Relaxed structures: Si7Ge3Sn4

In Si7Ge3Sn4, one Sn atom in 8 (next to 1 Si and 3 Sn) was replaced by Ga, Sb or Er. All runs used one cell of 28 atoms, in which the atoms and the lattice relaxed.

Si7Ge3Sn4 (P1), relaxed in r2SCAN (our DFT code):
28
Lattice="-1.136 -4.0877 5.6359 1.1358 -4.0871 -5.6355 14.7839 -2.0434 0.0612" pbc="T T T"
Si 14.017 -6.131 -4.541
Si 2.78 -4.087 -3.852
Sn 11.579 -6.133 -3.694
Sn 6.705 -4.086 -3.049
Si 0.677 -4.087 -2.721
Ge 4.299 -4.087 -1.958
Sn 11.226 -8.176 -1.918
Sn 11.226 -4.088 -1.918
Si 0.422 -6.131 -1.403
Si 0.422 -2.044 -1.404
Ge 8.676 -8.175 -1.323
Ge 8.676 -4.087 -1.323
Si 4.042 -6.13 -0.629
Si 4.043 -2.043 -0.629
Si 13.138 -8.175 -0.169
Si 13.138 -4.088 -0.169
Sn 8.263 -6.131 0.191
Sn 8.264 -2.043 0.19
Si 1.93 -6.131 0.466
Si 1.93 -2.043 0.466
Ge 5.775 -6.13 1.019
Ge 5.775 -2.043 1.019
Si 12.881 -6.131 1.095
Si 1.644 -4.087 1.784
Sn 10.443 -6.133 1.942
Sn 5.569 -4.086 2.587
Si -0.459 -4.088 2.914
Ge 3.163 -4.087 3.678

Si7Ge3Sn4 (P1), relaxed in PBEsol (our DFT code):
28
Lattice="-1.1295 -4.0622 5.6083 1.1296 -4.0611 -5.6074 14.7857 -2.031 0.078" pbc="T T T"
Si 14.038 -6.093 -4.499
Si 2.767 -4.06 -3.841
Sn 11.592 -6.096 -3.687
Sn 6.685 -4.06 -3.019
Si 0.682 -4.062 -2.696
Sn 11.238 -8.126 -1.867
Ge 4.276 -4.061 -1.948
Sn 11.238 -4.064 -1.867
Si 0.436 -6.092 -1.403
Si 0.436 -2.031 -1.403
Ge 8.68 -8.123 -1.323
Ge 8.68 -4.061 -1.323
Si 4.021 -6.091 -0.626
Si 4.021 -2.03 -0.626
Si 13.169 -8.125 -0.144
Si 13.169 -4.063 -0.145
Sn 8.253 -6.092 0.212
Sn 8.253 -2.03 0.212
Si 1.92 -6.092 0.472
Si 1.92 -2.03 0.471
Ge 5.76 -6.092 1.011
Ge 5.76 -2.03 1.01
Si 12.909 -6.093 1.109
Si 1.637 -4.061 1.767
Sn 10.462 -6.096 1.921
Sn 5.555 -4.06 2.589
Si -0.447 -4.062 2.911
Ge 3.146 -4.061 3.66

Si7Ge3Sn4 (P1), relaxed in HSE06 (our DFT code):
28
Lattice="-1.1371 -4.0827 5.6354 1.1366 -4.0831 -5.6358 14.7634 -2.0405 0.0545" pbc="T T T"
Si 13.998 -6.121 -4.549
Si 2.773 -4.082 -3.855
Sn 11.566 -6.129 -3.699
Sn 6.698 -4.082 -3.049
Si 0.675 -4.082 -2.723
Ge 4.293 -4.083 -1.962
Sn 11.213 -8.171 -1.924
Sn 11.213 -4.088 -1.924
Si 0.421 -6.124 -1.406
Si 0.421 -2.041 -1.406
Ge 8.667 -8.164 -1.326
Ge 8.667 -4.081 -1.325
Si 4.034 -6.124 -0.63
Si 4.035 -2.041 -0.63
Si 13.119 -8.163 -0.177
Si 13.119 -4.08 -0.177
Sn 8.256 -6.123 0.19
Sn 8.256 -2.04 0.191
Si 1.923 -6.124 0.463
Si 1.924 -2.041 0.463
Ge 5.77 -6.123 1.019
Ge 5.77 -2.04 1.019
Si 12.861 -6.121 1.087
Si 1.636 -4.082 1.78
Sn 10.429 -6.129 1.936
Sn 5.562 -4.081 2.586
Si -0.462 -4.082 2.913
Ge 3.156 -4.082 3.674

Si7Ge3Sn4 (P1), relaxed in rev-vdW-DF2 (CP2K):
28
Lattice="-1.1437 -4.1059 5.6779 1.1441 -4.1049 -5.677 15.0455 -2.0535 0.0936" pbc="T T T"
Si 14.304 -6.159 -4.539
Si 2.793 -4.104 -3.892
Sn 11.814 -6.162 -3.722
Sn 6.783 -4.104 -3.048
Si 0.694 -4.105 -2.732
Ge 4.323 -4.104 -1.97
Sn 11.465 -8.214 -1.876
Sn 11.465 -4.108 -1.877
Si 0.447 -6.158 -1.418
Si 0.447 -2.053 -1.419
Ge 8.842 -8.211 -1.338
Ge 8.841 -4.105 -1.339
Si 4.06 -6.157 -0.622
Si 4.06 -2.051 -0.622
Si 13.428 -8.213 -0.127
Si 13.428 -4.107 -0.128
Sn 8.401 -6.157 0.228
Sn 8.4 -2.052 0.227
Si 1.942 -6.158 0.475
Si 1.942 -2.052 0.475
Ge 5.842 -6.157 1.022
Ge 5.841 -2.052 1.022
Si 13.16 -6.16 1.139
Si 1.649 -4.105 1.786
Sn 10.67 -6.162 1.956
Sn 5.639 -4.104 2.629
Si -0.45 -4.106 2.945
Ge 3.179 -4.105 3.707

Ga substituting for Sn (next to 1 Si and 3 Sn) in Si7Ge3Sn4 (P1), 1 in 8, relaxed in r2SCAN (our DFT code):
28
Lattice="-1.1396 -4.0048 5.6676 1.1398 -4.004 -5.667 14.75 -2.0028 0.0447" pbc="T T T"
Si 13.878 -6.009 -4.56
Si 2.757 -4.005 -3.865
Ga 11.607 -6.008 -3.806
Sn 6.701 -4.015 -3.054
Si 0.638 -4.005 -2.763
Sn 11.201 -7.853 -1.98
Sn 11.206 -4.16 -1.982
Ge 4.291 -4.005 -1.986
Si 0.396 -6.003 -1.398
Si 0.408 -2.007 -1.397
Ge 8.676 -8.035 -1.344
Ge 8.677 -3.98 -1.347
Si 4.028 -6.005 -0.625
Si 4.061 -2.003 -0.618
Si 13.071 -8.017 -0.191
Si 13.079 -4 -0.192
Sn 8.236 -6.007 0.183
Sn 8.377 -2.004 0.293
Si 1.915 -6.006 0.46
Si 1.936 -2.003 0.46
Ge 5.758 -6.005 1.013
Ge 5.837 -2.001 0.985
Si 12.833 -6.008 1.096
Si 1.633 -4.003 1.806
Sn 10.399 -6.006 1.957
Sn 5.566 -3.991 2.614
Si -0.473 -4.004 2.93
Ge 3.16 -4.003 3.687

Ga substituting for Sn (next to 1 Si and 3 Sn) in Si7Ge3Sn4 (P1), 1 in 8, relaxed in PBEsol (our DFT code):
28
Lattice="-1.1364 -3.9925 5.6532 1.1366 -3.9908 -5.6519 14.716 -1.9965 0.0462" pbc="T T T"
Si 13.857 -5.989 -4.55
Si 2.745 -3.991 -3.862
Ga 11.59 -5.991 -3.806
Sn 6.68 -4.003 -3.04
Si 0.639 -3.993 -2.753
Sn 11.184 -7.818 -1.968
Sn 11.191 -4.16 -1.971
Ge 4.271 -3.992 -1.982
Si 0.399 -5.982 -1.399
Si 0.413 -2.001 -1.398
Ge 8.661 -8.013 -1.339
Ge 8.664 -3.962 -1.345
Si 4.006 -5.985 -0.624
Si 4.041 -1.996 -0.619
Si 13.051 -7.991 -0.186
Si 13.061 -3.988 -0.187
Sn 8.217 -5.985 0.188
Sn 8.356 -1.997 0.304
Si 1.902 -5.986 0.461
Si 1.924 -1.997 0.461
Ge 5.739 -5.986 1.008
Ge 5.819 -1.996 0.979
Si 12.809 -5.989 1.096
Si 1.622 -3.991 1.795
Sn 10.379 -5.988 1.958
Sn 5.547 -3.977 2.614
Si -0.472 -3.992 2.927
Ge 3.143 -3.99 3.677

Ga substituting for Sn (next to 1 Si and 3 Sn) in Si7Ge3Sn4 (P1), 1 in 8, relaxed in HSE06 (our DFT code):
28
Lattice="-1.1412 -3.9997 5.6698 1.1412 -4 -5.67 14.7434 -2.0003 0.0394" pbc="T T T"
Si 13.883 -6.002 -4.571
Si 2.757 -4.001 -3.87
Ga 11.603 -6.001 -3.826
Sn 6.7 -4.012 -3.057
Si 0.642 -4.001 -2.766
Sn 11.196 -7.843 -1.976
Sn 11.2 -4.157 -1.978
Ge 4.291 -4.001 -1.99
Si 0.398 -5.995 -1.402
Si 0.409 -2.006 -1.4
Ge 8.671 -8.024 -1.344
Ge 8.672 -3.975 -1.347
Si 4.025 -5.999 -0.626
Si 4.054 -2.001 -0.621
Si 13.07 -8.006 -0.198
Si 13.077 -3.995 -0.198
Sn 8.235 -5.999 0.183
Sn 8.363 -2.001 0.286
Si 1.912 -6 0.457
Si 1.931 -2.001 0.457
Ge 5.758 -5.998 1.015
Ge 5.829 -2 0.988
Si 12.827 -6 1.092
Si 1.628 -3.999 1.803
Sn 10.396 -5.998 1.953
Sn 5.562 -3.987 2.614
Si -0.474 -4 2.93
Ge 3.158 -3.998 3.685

Ga substituting for Sn (next to 1 Si and 3 Sn) in Si7Ge3Sn4 (P1), 1 in 8, relaxed in rev-vdW-DF2 (CP2K):
28
Lattice="-1.1489 -4.0421 5.7147 1.1487 -4.0404 -5.7136 14.9394 -2.0205 0.0598" pbc="T T T"
Si 14.078 -6.061 -4.582
Si 2.762 -4.041 -3.91
Ga 11.776 -6.055 -3.83
Sn 6.762 -4.05 -3.066
Si 0.644 -4.042 -2.781
Sn 11.383 -7.925 -1.978
Sn 11.385 -4.192 -1.973
Ge 4.306 -4.042 -2
Ge 8.802 -8.12 -1.353
Si 0.411 -6.059 -1.416
Ge 8.799 -4.004 -1.353
Si 0.423 -2.024 -1.413
Si 4.04 -6.062 -0.624
Si 4.071 -2.021 -0.616
Si 13.277 -8.093 -0.169
Si 13.286 -4.034 -0.167
Sn 8.346 -6.063 0.19
Sn 8.483 -2.019 0.327
Si 1.921 -6.063 0.464
Si 1.94 -2.022 0.466
Ge 5.813 -6.062 1.016
Ge 5.886 -2.021 0.993
Si 13.033 -6.063 1.117
Si 1.633 -4.042 1.808
Sn 10.562 -6.062 1.976
Sn 5.621 -4.031 2.648
Si -0.471 -4.043 2.957
Ge 3.17 -4.042 3.718

Sb substituting for Sn (next to 1 Si and 3 Sn) in Si7Ge3Sn4 (P1), 1 in 8, relaxed in r2SCAN (our DFT code):
28
Lattice="-1.1219 -4.0832 5.5633 1.122 -4.0973 -5.5735 14.9481 -2.045 0.1278" pbc="T T T"
Si 14.209 -6.142 -4.429
Si 2.785 -4.096 -3.807
Sb 11.715 -6.136 -3.626
Sn 6.736 -4.091 -2.976
Si 0.686 -4.092 -2.67
Ge 4.31 -4.09 -1.922
Sn 11.356 -8.23 -1.831
Sn 11.353 -4.051 -1.821
Si 0.44 -6.144 -1.389
Si 0.435 -2.041 -1.386
Ge 8.771 -8.147 -1.305
Ge 8.768 -4.123 -1.303
Si 4.067 -6.137 -0.607
Si 4.057 -2.046 -0.603
Si 13.316 -8.166 -0.109
Si 13.315 -4.104 -0.104
Sn 8.333 -6.136 0.244
Sn 8.306 -2.048 0.171
Si 1.952 -6.134 0.472
Si 1.945 -2.044 0.476
Ge 5.823 -6.134 1.02
Ge 5.811 -2.042 1.029
Si 13.063 -6.135 1.147
Si 1.666 -4.088 1.766
Sn 10.594 -6.134 1.909
Sn 5.618 -4.096 2.592
Si -0.437 -4.086 2.888
Ge 3.193 -4.084 3.648

Sb substituting for Sn (next to 1 Si and 3 Sn) in Si7Ge3Sn4 (P1), 1 in 8, relaxed in PBEsol (our DFT code):
28
Lattice="-1.1175 -4.0581 5.5408 1.117 -4.0746 -5.5529 14.9367 -2.0318 0.1373" pbc="T T T"
Si 14.206 -6.108 -4.406
Si 2.768 -4.073 -3.801
Sb 11.71 -6.104 -3.625
Sn 6.717 -4.069 -2.946
Si 0.683 -4.07 -2.657
Ge 4.287 -4.067 -1.917
Sn 11.357 -8.185 -1.8
Sn 11.354 -4.029 -1.794
Si 0.446 -6.108 -1.388
Si 0.443 -2.03 -1.385
Ge 8.774 -8.089 -1.307
Ge 8.77 -4.106 -1.308
Si 4.046 -6.1 -0.603
Si 4.039 -2.033 -0.6
Si 13.322 -8.118 -0.099
Si 13.321 -4.079 -0.096
Sn 8.298 -2.035 0.178
Sn 8.318 -6.098 0.272
Si 1.939 -6.097 0.474
Si 1.935 -2.031 0.477
Ge 5.806 -6.095 1.015
Ge 5.803 -2.029 1.016
Si 13.07 -6.098 1.153
Si 1.659 -4.063 1.752
Sn 10.6 -6.097 1.893
Sn 5.608 -4.067 2.603
Si -0.429 -4.061 2.883
Ge 3.179 -4.058 3.632

Sb substituting for Sn (next to 1 Si and 3 Sn) in Si7Ge3Sn4 (P1), 1 in 8, relaxed in HSE06 (our DFT code):
28
Lattice="-1.1226 -4.0787 5.5629 1.1229 -4.0949 -5.5746 14.9235 -2.0434 0.1203" pbc="T T T"
Si 14.183 -6.138 -4.439
Si 2.776 -4.094 -3.811
Sb 11.698 -6.13 -3.63
Sn 6.73 -4.088 -2.976
Si 0.682 -4.089 -2.672
Ge 4.304 -4.087 -1.926
Sn 11.34 -8.221 -1.843
Sn 11.339 -4.049 -1.832
Si 0.437 -6.14 -1.393
Si 0.434 -2.039 -1.388
Ge 8.762 -8.14 -1.306
Ge 8.759 -4.12 -1.304
Si 4.058 -6.133 -0.609
Si 4.05 -2.045 -0.604
Si 13.29 -8.159 -0.12
Si 13.29 -4.099 -0.114
Sn 8.324 -6.131 0.243
Sn 8.302 -2.047 0.172
Si 1.943 -6.129 0.468
Si 1.937 -2.042 0.472
Ge 5.817 -6.129 1.02
Ge 5.807 -2.041 1.031
Si 13.038 -6.13 1.137
Si 1.658 -4.085 1.761
Sn 10.577 -6.127 1.904
Sn 5.612 -4.093 2.592
Si -0.44 -4.082 2.885
Ge 3.187 -4.08 3.643

Sb substituting for Sn (next to 1 Si and 3 Sn) in Si7Ge3Sn4 (P1), 1 in 8, relaxed in rev-vdW-DF2 (CP2K):
28
Lattice="-1.1276 -4.1104 5.5925 1.124 -4.1092 -5.5922 15.2529 -2.0481 0.1823" pbc="T T T"
Si 14.522 -6.159 -4.382
Si 2.8 -4.109 -3.823
Sb 11.978 -6.161 -3.632
Sn 6.835 -4.105 -2.942
Si 0.7 -4.11 -2.671
Ge 4.347 -4.109 -1.921
Sn 11.629 -8.257 -1.77
Sn 11.624 -4.066 -1.772
Si 0.458 -6.17 -1.385
Si 0.452 -2.05 -1.39
Ge 8.967 -8.163 -1.3
Ge 8.965 -4.154 -1.298
Si 4.094 -6.163 -0.578
Si 4.082 -2.053 -0.585
Si 13.635 -8.199 -0.044
Si 13.63 -4.12 -0.046
Sn 8.462 -2.048 0.201
Sn 8.494 -6.158 0.324
Si 1.967 -6.162 0.489
Si 1.958 -2.056 0.484
Ge 5.906 -6.161 1.037
Ge 5.895 -2.053 1.029
Si 13.371 -6.159 1.221
Si 1.674 -4.108 1.775
Sn 10.853 -6.163 1.949
Sn 5.709 -4.108 2.655
Si -0.429 -4.11 2.913
Ge 3.222 -4.107 3.672
